Trigonal Pb2GeSe3 from first principles

This crystal was built from Pb2GeSe3 (P-3m1; itself made from PbSe by substitution) by rearranging the Ge and Pb atoms into a pattern of space group P3m1.

Method
The geometry is from PBEsol (VASP, 500 eV cutoff) under symmetry constraints. Single-point runs followed with the hybrid HSEsol (VASP). Values from the machine-learned potential PET-MAD-S 1.6 follow a separate relaxation.

Computing times, on virtual CPUs of a shared server
Method | k-points | One run
PBEsol (VASP) | 7×7×1 | 3 min on 1 CPU
HSEsol (VASP) | 4×4×1 | 7 min on 1 CPU
PET-MAD-S 1.6 | n/a | under 1 s on 1 CPU
One run is the wall time to compute the 12-atom cell from scratch, at fixed geometry with those k-points, plus any analysis of its bands, orbitals and charges, which differs between methods.

A machine-learned potential finds that this structure, once disturbed, distorts and gains at least 7 meV per atom. The relaxed crystal lies within 0.1 Å of the higher symmetry P-3m1. In a test of crystals so near a higher symmetry, about one in twenty had stopped over 1 meV per atom short of its minimum. Spin-orbit coupling is left out of the properties listed below, though the crystal holds Pb.

Structure
The crystal is trigonal (P3m1). Its primitive cell in extended XYZ format, in Å:
12
Lattice="0 3.6123 2.0856 0 -3.6123 2.0856 20.6943 0 0" pbc="T T T"
Ge 20.607 0 0
Ge 13.923 1.204 2.086
Pb 10.586 0 0
Pb 3.253 1.204 2.086
Pb 6.919 -1.204 2.086
Pb 17.265 -1.204 2.086
Se 1.36 -1.204 2.086
Se 12.394 -1.204 2.086
Se 5.046 0 0
Se 15.372 0 0
Se 8.713 1.204 2.086
Se 19.075 1.204 2.086

Ge has 6 Se at 2.81 to 2.85 Å; Pb has 6 Se at 3.00 to 3.06 Å.

Properties
Property | Method and value
Band gap (eV) | PBEsol gives 0.07, HSEsol gives 0.40
Formation energy (eV/atom) | PBEsol gives −0.419, PET-MAD-S 1.6 gives −0.482
Volume per atom (Å³) | PBEsol gives 25.98, PET-MAD-S 1.6 gives 27.22

The PBEsol gap is so narrow that the bands may be crossed or inverted.

Stability
The polar vibrations of monochalcogenides of Ge, Sn or Pb are sensitive to the pseudopotential, the basis and, with a narrow gap or none, the k-mesh. Under one functional, two programs can differ on them by tens of cm⁻¹, and even on whether the cell is stable, so a difference between methods needn't come from the functional. At 0 K, PBEsol finds a vibration that is very soft or unstable.